Relaxed structures: TiO2

Biaxial strain was applied to TiO2 in the (100) plane. Positive strain is tensile. The atoms and the rest of the lattice relaxed, so that the only stress is the imposed one.

TiO2 (C2/m), -0.75% biaxial strain in the (100) plane, relaxed in PBEsol (VASP):
{"group": "C2/m", "cell": {"a": 12.246, "b": 3.706, "c": 6.488, "beta": 106.56}, "sites": [["O", "4i", 0.0583, 0, 0.3691], ["O", "4i", 0.1334, 0, 0.0039], ["O", "4i", 0.1384, 0.5, 0.7054], ["O", "4i", 0.2373, 0.5, 0.3499], ["Ti", "4i", 0.0998, 0, 0.7077], ["Ti", "4i", 0.1953, 0, 0.285]]}

TiO2 (C2/m), +0.75% biaxial strain in the (100) plane, relaxed in PBEsol (VASP):
{"group": "C2/m", "cell": {"a": 12.107, "b": 3.762, "c": 6.586, "beta": 107.32}, "sites": [["O", "4i", 0.0584, 0, 0.3709], ["O", "4i", 0.1341, 0, 0.0029], ["O", "4i", 0.1381, 0.5, 0.7049], ["O", "4i", 0.2353, 0.5, 0.347], ["Ti", "4i", 0.102, 0, 0.7093], ["Ti", "4i", 0.1949, 0, 0.2831]]}

TiO2 (C2/m), +1.5% biaxial strain in the (100) plane, relaxed in PBEsol (VASP):
{"group": "C2/m", "cell": {"a": 12.037, "b": 3.79, "c": 6.635, "beta": 107.63}, "sites": [["O", "4i", 0.0586, 0, 0.372], ["O", "4i", 0.1341, 0, 0.0021], ["O", "4i", 0.138, 0.5, 0.7048], ["O", "4i", 0.2342, 0.5, 0.3446], ["Ti", "4i", 0.103, 0, 0.7099], ["Ti", "4i", 0.1945, 0, 0.2814]]}

TiO2 (C2/m), +1.5% biaxial strain in the (100) plane, other dimensions held, relaxed in PBEsol (VASP):
{"group": "C2/m", "cell": {"a": 12.191, "b": 3.79, "c": 6.635, "beta": 107.2}, "sites": [["O", "4i", 0.0581, 0, 0.3701], ["O", "4i", 0.1355, 0, 0.0029], ["O", "4i", 0.1384, 0.5, 0.7046], ["O", "4i", 0.2359, 0.5, 0.346], ["Ti", "4i", 0.1019, 0, 0.7094], ["Ti", "4i", 0.195, 0, 0.282]]}
